Computed properties of Ag3GeTe4 (Pmn21)

This crystal was derived from Ag3SiTe4 (Pmn21) by replacing Si by Ge.

We optimised the atoms and lattice with plane-wave r2SCAN in VASP, keeping the symmetry. We then ran the hybrid HSE06 (VASP) on the result. For comparison we relaxed it with PBEsol (VASP) and the machine-learned potential PET-OMAD-S.

Computing times, on virtual CPUs of a shared AMD EPYC server
Method | k-points | One run
r2SCAN (VASP) | 4×4×4 | 3.1 min on 16 CPUs
PBEsol (VASP) | 4×4×4 | 2.7 min on 8 CPUs
HSE06 (VASP) | 4×4×4 | 46 min on 16 CPUs
PET-OMAD-S | n/a | under 1 s on 1 CPU
One run is the wall time to compute the 16-atom cell from scratch, at fixed geometry with those k-points, plus any analysis of its bands, orbitals and charges, which differs between methods. HSE06 (VASP) takes its exact exchange from every second k-point along each axis.

HSE06 tends to make a metal's bands too wide and its moments too large, so a GGA is often nearer to measurement. The density of states is a broadened average over interpolated bands, and can be 20% or more from the value at the Fermi level itself.

Property | r2SCAN | HSE06 | PBEsol | PET-OMAD-S
Formation energy (eV/atom) | −0.084 | n/a | −0.012 | 0.011
Volume per atom (Å³) | 30.99 | n/a | 29.93 | 30.18
Bulk modulus (GPa) | n/a | n/a | n/a | 45
Density of states within 0.4 eV of E_F (states/eV per atom) | 0.49 | 0.38 | 0.46 | n/a

It has no band gap in r2SCAN, and the states at the Fermi level are mainly Te p and Ag d. It has none in HSE06 either.

At 0 K, PET-OMAD-S finds no imaginary vibration at the zone centre.

The crystal is orthorhombic (Pmn21). Its primitive cell in POSCAR format:
Ag3GeTe4
1.0
8.6769 0 0
0 7.7101 0
0 0 7.4109
Ge Ag Te
2 6 8
Direct
0 0.1704 0.5022
0.5 0.8296 0.0022
0 0.8465 0.9996
0.5 0.1535 0.4996
0.2451 0.673 0.512
0.2549 0.327 0.012
0.7549 0.673 0.512
0.7451 0.327 0.012
0 0.8548 0.3725
0.5 0.1452 0.8725
0 0.1755 0.8566
0.5 0.8245 0.3566
0.2428 0.3352 0.3827
0.2572 0.6648 0.8827
0.7572 0.3352 0.3827
0.7428 0.6648 0.8827